Relaxed structures: CeIrAl4Si2

In CeIrAl4Si2, every Si atom was replaced by Ga, Ge or Sn. Each began in the structure of CeIrAl4Si2, and the atoms and the lattice relaxed within its symmetry.

CeIrAl4Si2 (P4/mmm), spin-polarized, relaxed in PBEsol (VASP):
{"group": "P4/mmm", "cell": {"a": 4.219, "c": 7.883}, "sites": [["Al", "4i", 0, 0.5, 0.3295], ["Ce", "1a", 0, 0, 0], ["Ir", "1b", 0, 0, 0.5], ["Si", "2h", 0.5, 0.5, 0.1426]]}

CeIrAl4Si2 (P4/mmm), spin-polarized, relaxed in rVV10 (our DFT code):
{"group": "P4/mmm", "cell": {"a": 4.285, "c": 7.94}, "sites": [["Al", "4i", 0, 0.5, 0.329], ["Ce", "1a", 0, 0, 0], ["Ir", "1b", 0, 0, 0.5], ["Si", "2h", 0.5, 0.5, 0.1433]]}

CeIrAl4Si2 (P4/mmm), spin-polarized, relaxed in r2SCAN (our DFT code) (doubtful):
{"group": "P4/mmm", "cell": {"a": 4.238, "c": 7.981}, "sites": [["Al", "4i", 0, 0.5, 0.3318], ["Ce", "1a", 0, 0, 0], ["Ir", "1b", 0, 0, 0.5], ["Si", "2h", 0.5, 0.5, 0.1425]]}

CeIrAl4Si2 (P4/mmm), spin-polarized, relaxed in mBEEF (VASP) (doubtful):
{"group": "P4/mmm", "cell": {"a": 4.213, "c": 7.941}, "sites": [["Al", "4i", 0, 0.5, 0.3306], ["Ce", "1a", 0, 0, 0], ["Ir", "1b", 0, 0, 0.5], ["Si", "2h", 0.5, 0.5, 0.1427]]}

CeIrAl4Ga2 (P4/mmm), relaxed in rVV10 (our DFT code):
{"group": "P4/mmm", "cell": {"a": 4.271, "c": 8.271}, "sites": [["Al", "4i", 0, 0.5, 0.3324], ["Ce", "1a", 0, 0, 0], ["Ga", "2h", 0.5, 0.5, 0.1457], ["Ir", "1b", 0, 0, 0.5]]}

CeIrAl4Ga2 (P4/mmm), relaxed in mBEEF (VASP):
{"group": "P4/mmm", "cell": {"a": 4.214, "c": 8.16}, "sites": [["Al", "4i", 0, 0.5, 0.3339], ["Ce", "1a", 0, 0, 0], ["Ga", "2h", 0.5, 0.5, 0.1469], ["Ir", "1b", 0, 0, 0.5]]}

CeIrAl4Ge2 (P4/mmm), spin-polarized, relaxed in r2SCAN (our DFT code):
{"group": "P4/mmm", "cell": {"a": 4.274, "c": 8.128}, "sites": [["Al", "4i", 0, 0.5, 0.3366], ["Ce", "1a", 0, 0, 0], ["Ge", "2h", 0.5, 0.5, 0.1473], ["Ir", "1b", 0, 0, 0.5]]}

CeIrAl4Ge2 (P4/mmm), spin-polarized, relaxed in mBEEF (VASP) (doubtful):
{"group": "P4/mmm", "cell": {"a": 4.245, "c": 8.126}, "sites": [["Al", "4i", 0, 0.5, 0.3363], ["Ce", "1a", 0, 0, 0], ["Ge", "2h", 0.5, 0.5, 0.1475], ["Ir", "1b", 0, 0, 0.5]]}

CeIrAl4Sn2 (P4/mmm), spin-polarized, unstable to distortion according to a learned potential, relaxed in r2SCAN (our DFT code):
{"group": "P4/mmm", "cell": {"a": 4.315, "c": 9.098}, "sites": [["Al", "4i", 0, 0.5, 0.3545], ["Ce", "1a", 0, 0, 0], ["Ir", "1b", 0, 0, 0.5], ["Sn", "2h", 0.5, 0.5, 0.1567]]}

CeIrAl4Sn2 (P4/mmm), spin-polarized, unstable to distortion according to a learned potential, relaxed in mBEEF (VASP):
{"group": "P4/mmm", "cell": {"a": 4.256, "c": 9.254}, "sites": [["Al", "4i", 0, 0.5, 0.3557], ["Ce", "1a", 0, 0, 0], ["Ir", "1b", 0, 0, 0.5], ["Sn", "2h", 0.5, 0.5, 0.1565]]}

CeIrAl4Ga2 (P4/mmm), held on the lattice of CeIrAl4Si2, relaxed in PBEsol (VASP):
{"group": "P4/mmm", "cell": {"a": 4.219, "c": 7.882}, "sites": [["Al", "4i", 0, 0.5, 0.3302], ["Ce", "1a", 0, 0, 0], ["Ga", "2h", 0.5, 0.5, 0.1464], ["Ir", "1b", 0, 0, 0.5]]}

CeIrAl4Ga2 (P4/mmm), held on the lattice of CeIrAl4Si2, relaxed in rVV10 (our DFT code):
{"group": "P4/mmm", "cell": {"a": 4.284, "c": 7.941}, "sites": [["Al", "4i", 0, 0.5, 0.3305], ["Ce", "1a", 0, 0, 0], ["Ga", "2h", 0.5, 0.5, 0.1479], ["Ir", "1b", 0, 0, 0.5]]}

CeIrAl4Ga2 (P4/mmm), held on the lattice of CeIrAl4Si2, relaxed in r2SCAN (our DFT code):
{"group": "P4/mmm", "cell": {"a": 4.238, "c": 7.98}, "sites": [["Al", "4i", 0, 0.5, 0.3321], ["Ce", "1a", 0, 0, 0], ["Ga", "2h", 0.5, 0.5, 0.1464], ["Ir", "1b", 0, 0, 0.5]]}

CeIrAl4Ga2 (P4/mmm), held on the lattice of CeIrAl4Si2, relaxed in mBEEF (VASP):
{"group": "P4/mmm", "cell": {"a": 4.213, "c": 7.941}, "sites": [["Al", "4i", 0, 0.5, 0.3321], ["Ce", "1a", 0, 0, 0], ["Ga", "2h", 0.5, 0.5, 0.1464], ["Ir", "1b", 0, 0, 0.5]]}
